Relaxed structures: TiAuAl

In TiAuAl, one Al atom in 9 was replaced by Si, In or Pb. All runs used one cell of 27 atoms, in which the atoms and the lattice relaxed.

TiAuAl (I4mm), relaxed in HSE06:
{"group": "I4mm", "cell": {"a": 2.927, "c": 11.317}, "sites": [["Al", "2a", 0, 0, 0.339], ["Au", "2a", 0, 0, 0.6781], ["Ti", "2a", 0, 0, 0]]}

TiAuAl (I4mm), relaxed in HISS:
{"group": "I4mm", "cell": {"a": 2.909, "c": 11.384}, "sites": [["Al", "2a", 0, 0, 0.3391], ["Au", "2a", 0, 0, 0.6781], ["Ti", "2a", 0, 0, 0.9999]]}

Si substituting for Al in TiAuAl (I4mm), 1 in 9, relaxed in r2SCAN:
{"group": "I4mm", "cell": {"a": 8.788, "c": 11.24}, "sites": [["Al", "8c", 0.1675, 0.1675, 0.1638], ["Al", "8d", 0, 0.3337, 0.6633], ["Au", "2a", 0, 0, 0.319], ["Au", "8c", 0.1645, 0.1645, 0.8209], ["Au", "8d", 0, 0.3337, 0.3219], ["Si", "2a", 0, 0, 0.6436], ["Ti", "2a", 0, 0, 0.0026], ["Ti", "8c", 0.1665, 0.1665, 0.4996], ["Ti", "8d", 0, 0.3334, 0.0007]]}

Si substituting for Al in TiAuAl (I4mm), 1 in 9, relaxed in PBEsol:
{"group": "I4mm", "cell": {"a": 8.757, "c": 11.137}, "sites": [["Al", "8c", 0.1674, 0.1674, 0.1635], ["Al", "8d", 0, 0.3338, 0.6628], ["Au", "2a", 0, 0, 0.3204], ["Au", "8c", 0.1643, 0.1643, 0.8212], ["Au", "8d", 0, 0.3337, 0.323], ["Si", "2a", 0, 0, 0.6439], ["Ti", "2a", 0, 0, 0.002], ["Ti", "8c", 0.1666, 0.1666, 0.4994], ["Ti", "8d", 0, 0.3331, 0.0001]]}

Si substituting for Al in TiAuAl (I4mm), 1 in 9, relaxed in HSE06:
{"group": "I4mm", "cell": {"a": 8.745, "c": 11.336}, "sites": [["Al", "8c", 0.1673, 0.1673, 0.1623], ["Al", "8d", 0, 0.3337, 0.6621], ["Au", "2a", 0, 0, 0.3197], ["Au", "8c", 0.1648, 0.1648, 0.8213], ["Au", "8d", 0, 0.3337, 0.3223], ["Si", "2a", 0, 0, 0.6436], ["Ti", "2a", 0, 0, 0.0029], ["Ti", "8c", 0.1663, 0.1663, 0.5005], ["Ti", "8d", 0, 0.3337, 0.0015]]}

In substituting for Al in TiAuAl (I4mm), 1 in 9, relaxed in r2SCAN:
{"group": "I4mm", "cell": {"a": 8.876, "c": 11.267}, "sites": [["Al", "8c", 0.1661, 0.1661, 0.1622], ["Al", "8d", 0, 0.336, 0.6621], ["Au", "2a", 0, 0, 0.3228], ["Au", "8c", 0.1706, 0.1706, 0.827], ["Au", "8d", 0, 0.3337, 0.3194], ["In", "2a", 0, 0, 0.6611], ["Ti", "2a", 0, 0, 0.9981], ["Ti", "8c", 0.1694, 0.1694, 0.4959], ["Ti", "8d", 0, 0.3338, 0.9995]]}

In substituting for Al in TiAuAl (I4mm), 1 in 9, relaxed in PBEsol:
{"group": "I4mm", "cell": {"a": 8.842, "c": 11.163}, "sites": [["Al", "8c", 0.1661, 0.1661, 0.1617], ["Al", "8d", 0, 0.3356, 0.6619], ["Au", "2a", 0, 0, 0.3236], ["Au", "8c", 0.1705, 0.1705, 0.8275], ["Au", "8d", 0, 0.3337, 0.3204], ["In", "2a", 0, 0, 0.6609], ["Ti", "2a", 0, 0, 0.9973], ["Ti", "8c", 0.1692, 0.1692, 0.4955], ["Ti", "8d", 0, 0.334, 0.999]]}

In substituting for Al in TiAuAl (I4mm), 1 in 9, relaxed in HSE06:
{"group": "I4mm", "cell": {"a": 8.826, "c": 11.387}, "sites": [["Al", "8c", 0.1661, 0.1661, 0.1607], ["Al", "8d", 0, 0.3359, 0.6604], ["Au", "2a", 0, 0, 0.3239], ["Au", "8c", 0.1703, 0.1703, 0.8281], ["Au", "8d", 0, 0.3339, 0.3196], ["In", "2a", 0, 0, 0.661], ["Ti", "2a", 0, 0, 0.9988], ["Ti", "8c", 0.1693, 0.1693, 0.4963], ["Ti", "8d", 0, 0.3339, 0.0004]]}

Pb substituting for Al in TiAuAl (I4mm), 1 in 9, relaxed in r2SCAN:
{"group": "I4mm", "cell": {"a": 8.88, "c": 11.361}, "sites": [["Al", "8c", 0.1664, 0.1664, 0.1629], ["Al", "8d", 0, 0.3399, 0.6614], ["Au", "2a", 0, 0, 0.3225], ["Au", "8c", 0.171, 0.171, 0.8298], ["Au", "8d", 0, 0.3339, 0.3188], ["Pb", "2a", 0, 0, 0.6553], ["Ti", "2a", 0, 0, 0.0005], ["Ti", "8c", 0.1712, 0.1712, 0.494], ["Ti", "8d", 0, 0.3333, 0.0001]]}

Pb substituting for Al in TiAuAl (I4mm), 1 in 9, relaxed in PBEsol:
{"group": "I4mm", "cell": {"a": 8.848, "c": 11.248}, "sites": [["Al", "8c", 0.1663, 0.1663, 0.1625], ["Al", "8d", 0, 0.3395, 0.6613], ["Au", "2a", 0, 0, 0.3237], ["Au", "8c", 0.1709, 0.1709, 0.8298], ["Au", "8d", 0, 0.3338, 0.3202], ["Pb", "2a", 0, 0, 0.6553], ["Ti", "2a", 0, 0, 0.9993], ["Ti", "8c", 0.1711, 0.1711, 0.4938], ["Ti", "8d", 0, 0.3334, 0.9994]]}

Pb substituting for Al in TiAuAl (I4mm), 1 in 9, relaxed in HSE06:
{"group": "I4mm", "cell": {"a": 8.829, "c": 11.473}, "sites": [["Al", "8c", 0.1662, 0.1662, 0.1615], ["Al", "8d", 0, 0.3398, 0.6598], ["Au", "2a", 0, 0, 0.3237], ["Au", "8c", 0.1706, 0.1706, 0.8304], ["Au", "8d", 0, 0.3341, 0.3188], ["Pb", "2a", 0, 0, 0.6561], ["Ti", "2a", 0, 0, 0.0015], ["Ti", "8c", 0.1711, 0.1711, 0.4946], ["Ti", "8d", 0, 0.3332, 0.0011]]}

Pb substituting for Al in TiAuAl (I4mm), 1 in 9, relaxed in HISS:
{"group": "I4mm", "cell": {"a": 8.772, "c": 11.543}, "sites": [["Al", "8c", 0.1663, 0.1663, 0.1616], ["Al", "8d", 0, 0.3398, 0.66], ["Au", "2a", 0, 0, 0.3233], ["Au", "8c", 0.1701, 0.1701, 0.8301], ["Au", "8d", 0, 0.3342, 0.3187], ["Pb", "2a", 0, 0, 0.6559], ["Ti", "2a", 0, 0, 0.0022], ["Ti", "8c", 0.1712, 0.1712, 0.4944], ["Ti", "8d", 0, 0.3331, 0.0014]]}
